Relaxed structures: InGa2As3

One point defect at a time was put into InGa2As3: As vacancy (site 3 of 4); Ga interstitial. The perfect cell has 36 atoms. Its lattice was held, and the atoms relaxed.

InGa2As3 (P1), relaxed in r2SCAN:
36
Lattice="3.8983 -2.9048 7.8256 -2.5819 5.8096 7.8171 -6.4802 -8.7144 -0.0085" pbc="T T T"
As -2.512 -2.4 1.43
As -5.19 -5.42 2.696
Ga -3.221 -6.794 3.299
Ga -3.221 -0.984 3.299
As -1.29 -5.361 3.909
As -1.29 0.449 3.909
Ga -5.84 -3.889 4.51
Ga 0.64 -0.985 4.518
As -3.872 -8.324 5.113
As -3.872 -2.515 5.113
Ga -1.937 -3.87 5.791
Ga -1.937 1.94 5.791
As -6.551 -5.304 6.379
As -0.071 -2.399 6.388
In -4.512 -6.771 7.133
In 1.969 -3.866 7.141
In -4.512 -0.961 7.133
As -2.583 -10.943 7.817
As -2.583 -5.134 7.817
As -2.583 0.676 7.817
In -0.653 -6.77 8.502
In -7.134 -3.865 8.493
In -0.653 -0.96 8.502
As -5.094 -2.4 9.247
As 1.387 0.505 9.256
Ga -3.226 -9.68 9.842
Ga -3.226 -3.87 9.842
Ga -3.226 1.939 9.842
As -1.292 -2.515 10.522
As -1.292 3.295 10.522
Ga 0.677 1.921 11.124
As -3.872 -5.361 11.726
Ga -1.942 -0.985 12.335
As 0.027 0.39 12.938
Ga -4.519 -3.87 13.609
As -2.653 -2.399 14.205

InGa2As3 (P1), relaxed in PBEsol:
36
Lattice="3.8883 -2.8969 7.8076 -2.5789 5.7937 7.801 -6.4672 -8.6906 -0.0067" pbc="T T T"
As -2.509 -2.393 1.426
As -5.181 -5.404 2.691
Ga -3.216 -6.773 3.293
Ga -3.216 -0.979 3.293
As -1.288 -5.347 3.9
As -1.288 0.447 3.9
Ga -5.829 -3.877 4.502
Ga 0.639 -0.98 4.508
As -3.865 -8.301 5.104
As -3.865 -2.508 5.104
Ga -1.933 -3.861 5.779
Ga -1.933 1.933 5.779
As -6.538 -5.289 6.37
As -0.071 -2.392 6.377
In -4.504 -6.753 7.118
In 1.963 -3.856 7.125
In -4.504 -0.959 7.118
As -2.58 -10.915 7.8
As -2.58 -5.121 7.8
As -2.58 0.673 7.801
In -0.656 -6.752 8.484
In -7.123 -3.855 8.477
In -0.656 -0.958 8.484
As -5.088 -2.393 9.227
As 1.379 0.504 9.233
Ga -3.224 -9.654 9.822
Ga -3.224 -3.861 9.822
Ga -3.224 1.933 9.822
As -1.292 -2.508 10.498
As -1.292 3.286 10.498
Ga 0.672 1.917 11.1
As -3.867 -5.347 11.701
Ga -1.94 -0.98 12.309
As 0.024 0.389 12.911
Ga -4.512 -3.861 13.58
As -2.649 -2.392 14.178

A neutral As vacancy (site 3 of 4) in InGa2As3 (P1), 36-atom cell, relaxed in r2SCAN:
35
Lattice="3.8983 -2.9048 7.8256 -2.5819 5.8096 7.8171 -6.4802 -8.7144 -0.0085" pbc="T T T"
As -2.503 -2.399 1.323
As -5.203 -5.396 2.628
Ga -3.251 -6.783 3.268
Ga -2.861 -1.25 3.394
As -1.324 -5.32 3.876
As -1.253 0.486 3.923
Ga -5.86 -3.868 4.45
Ga 0.623 -1.024 4.651
As -3.876 -8.327 5.104
As -3.893 -2.521 5.155
Ga -1.903 -3.89 5.827
Ga -1.937 1.926 5.866
As -6.549 -5.286 6.372
As -0.2 -2.316 6.635
In 1.94 -3.748 7.089
In -4.544 -0.855 7.122
In -4.613 -6.879 7.174
As -2.538 -10.911 7.782
As -2.65 -5.183 7.783
As -2.499 0.581 7.891
In -0.663 -6.779 8.372
In -7.145 -3.88 8.531
As -5.102 -2.364 9.205
In -1.062 -1.357 9.215
As 1.189 0.349 9.266
Ga -3.04 -3.666 9.71
Ga -3.263 -9.638 9.784
Ga -3.22 1.933 9.805
As -1.302 3.284 10.592
Ga 0.757 1.939 11.082
As -3.789 -5.248 11.604
Ga -1.847 -0.865 12.052
As 0.082 0.451 12.944
Ga -4.473 -3.847 13.541
As -2.595 -2.312 13.972

A neutral As vacancy (site 3 of 4) in InGa2As3 (P1), 36-atom cell, relaxed in PBEsol:
35
Lattice="3.8883 -2.8969 7.8076 -2.5789 5.7937 7.801 -6.4672 -8.6906 -0.0067" pbc="T T T"
As -2.499 -2.394 1.306
As -5.195 -5.378 2.617
Ga -3.251 -6.763 3.26
Ga -2.886 -1.23 3.371
As -1.322 -5.31 3.868
As -1.254 0.489 3.908
Ga -5.849 -3.856 4.443
Ga 0.613 -1.016 4.646
As -3.87 -8.303 5.097
As -3.888 -2.514 5.149
Ga -1.896 -3.877 5.817
Ga -1.931 1.914 5.853
As -6.537 -5.269 6.364
As -0.206 -2.297 6.636
In 1.932 -3.737 7.061
In -4.533 -0.851 7.112
In -4.605 -6.857 7.159
As -2.532 -10.889 7.768
As -2.653 -5.157 7.778
As -2.478 0.567 7.879
In -0.667 -6.758 8.345
In -7.129 -3.875 8.525
As -5.086 -2.359 9.189
In -1.05 -1.368 9.204
As 1.17 0.344 9.235
Ga -3.015 -3.639 9.715
Ga -3.263 -9.609 9.76
Ga -3.218 1.926 9.783
As -1.304 3.272 10.579
Ga 0.756 1.934 11.053
As -3.783 -5.232 11.577
Ga -1.847 -0.876 12.017
As 0.077 0.441 12.908
Ga -4.469 -3.844 13.517
As -2.593 -2.308 13.938

A neutral Ga interstitial in InGa2As3 (P1), 36-atom cell, relaxed in r2SCAN:
37
Lattice="3.8983 -2.9048 7.8256 -2.5819 5.8096 7.8171 -6.4802 -8.7144 -0.0085" pbc="T T T"
As -2.523 -2.393 1.435
As -5.17 -5.425 2.671
Ga -3.209 -6.765 3.298
Ga -3.215 -0.99 3.304
As -1.292 -5.364 3.943
As -1.294 0.442 3.908
Ga -5.819 -3.85 4.417
Ga 0.603 -0.939 4.61
As -3.866 -8.324 5.075
As -3.853 -2.538 5.085
Ga -1.954 1.946 5.737
Ga -1.932 -3.88 5.803
As -6.517 -5.25 6.331
As -0.057 -2.442 6.402
In -4.4 -6.768 7.086
In -4.599 -1.021 7.069
In 1.99 -3.887 7.151
As -2.608 -10.912 7.784
As -2.556 -5.111 7.84
As -2.656 0.611 7.801
In -0.642 -6.768 8.493
In -7.13 -3.73 8.5
In -0.671 -1.083 8.527
Ga -0.584 1.982 8.472
As -5.062 -2.36 9.259
As 1.435 0.455 9.268
Ga -3.238 -3.872 9.848
Ga -3.161 -9.737 9.866
Ga -3.286 1.933 9.889
As -1.306 -2.552 10.574
As -1.318 3.359 10.582
Ga 0.709 1.93 11.174
As -3.863 -5.34 11.725
Ga -1.946 -0.98 12.333
As 0.011 0.39 12.938
Ga -4.52 -3.852 13.587
As -2.675 -2.382 14.19

A neutral Ga interstitial in InGa2As3 (P1), 36-atom cell, relaxed in PBEsol:
37
Lattice="3.8883 -2.8969 7.8076 -2.5789 5.7937 7.801 -6.4672 -8.6906 -0.0067" pbc="T T T"
As -2.516 -2.388 1.431
As -5.157 -5.41 2.663
Ga -3.2 -6.742 3.294
Ga -3.209 -0.984 3.295
As -1.284 -5.348 3.933
As -1.295 0.444 3.907
Ga -5.809 -3.835 4.401
Ga 0.597 -0.931 4.61
As -3.859 -8.299 5.065
As -3.844 -2.534 5.071
Ga -1.946 1.945 5.739
Ga -1.927 -3.873 5.79
As -6.501 -5.227 6.32
As -0.058 -2.436 6.396
In -4.603 -1.028 7.048
In -4.397 -6.751 7.075
In 1.985 -3.879 7.134
As -2.606 -10.885 7.766
As -2.553 -5.099 7.823
As -2.666 0.6 7.78
In -0.642 -6.749 8.475
In -7.121 -3.725 8.489
In -0.677 -1.073 8.511
Ga -0.584 1.974 8.454
As -5.058 -2.352 9.24
As 1.433 0.445 9.247
Ga -3.151 -9.719 9.849
Ga -3.237 -3.862 9.827
Ga -3.271 1.926 9.861
As -1.307 -2.545 10.55
As -1.321 3.356 10.568
Ga 0.698 1.926 11.14
As -3.863 -5.326 11.699
Ga -1.94 -0.975 12.305
As 0.011 0.391 12.911
Ga -4.514 -3.841 13.557
As -2.674 -2.372 14.16
